Relaxed structures: InAlO3

In InAlO3, every Al atom was replaced by Sc or Ga. Each began in the structure of InAlO3, and the atoms and the lattice relaxed within its symmetry.

InAlO3 (P63/mmc), relaxed in WC (GPAW):
{"group": "P6_3/mmc", "cell": {"a": 3.258, "c": 11.906}, "sites": [["Al", "2d", "1/3", "2/3", 0.75], ["In", "2a", 0, 0, 0], ["O", "2b", 0, 0, 0.25], ["O", "4f", "1/3", "2/3", 0.5913]]}

InScO3 (P63/mmc), relaxed in PBE (VASP):
{"group": "P6_3/mmc", "cell": {"a": 3.466, "c": 12.719}, "sites": [["In", "2a", 0, 0, 0], ["O", "2b", 0, 0, 0.25], ["O", "4f", "1/3", "2/3", 0.5821], ["Sc", "2d", "1/3", "2/3", 0.75]]}

InGaO3 (P63/mmc), relaxed in PBE (VASP):
{"group": "P6_3/mmc", "cell": {"a": 3.369, "c": 12.22}, "sites": [["Ga", "2d", "1/3", "2/3", 0.75], ["In", "2a", 0, 0, 0], ["O", "2b", 0, 0, 0.25], ["O", "4f", "1/3", "2/3", 0.5872]]}

InGaO3 (P63/mmc), relaxed in WC (GPAW):
{"group": "P6_3/mmc", "cell": {"a": 3.352, "c": 12.066}, "sites": [["Ga", "2d", "1/3", "2/3", 0.75], ["In", "2a", 0, 0, 0], ["O", "2b", 0, 0, 0.25], ["O", "4f", "1/3", "2/3", 0.5857]]}

InScO3 (P63/mmc), held on the lattice of InAlO3, relaxed in PBE (VASP):
{"group": "P6_3/mmc", "cell": {"a": 3.286, "c": 12.028}, "sites": [["In", "2a", 0, 0, 0], ["O", "2b", 0, 0, 0.25], ["O", "4f", "1/3", "2/3", 0.5823], ["Sc", "2d", "1/3", "2/3", 0.75]]}

InScO3 (P63/mmc), held on the lattice of InAlO3, relaxed in LDA (CP2K):
{"group": "P6_3/mmc", "cell": {"a": 3.236, "c": 11.798}, "sites": [["In", "2a", 0, 0, 0], ["O", "2b", 0, 0, 0.25], ["O", "4f", "1/3", "2/3", 0.5824], ["Sc", "2d", "1/3", "2/3", 0.75]]}
